Relaxed structures: InGaSe2

Sheets with different numbers of (0001) layers were taken from layered InGaSe2, stacked as in the bulk. Each sheet stands free in vacuum, and its atoms and in-plane lattice relaxed.

A sheet of InGaSe2 (P3m1), 3 layers, relaxed in PBE+D3(BJ) (VASP):
12
Lattice="3.895 0 0 -1.9475 3.3732 0 0 0 34.4032" pbc="T T F"
Se 0 2.249 6.484
In 1.948 1.124 7.849
Ga 1.948 1.124 10.473
Se 0 2.249 11.607
Se 1.948 1.124 14.662
In 0 0 16.023
Ga 0 0 18.646
Se 1.948 1.124 19.775
Se 0 2.249 22.8
In 1.948 1.124 24.163
Ga 1.948 1.124 26.787
Se 0 2.249 27.922
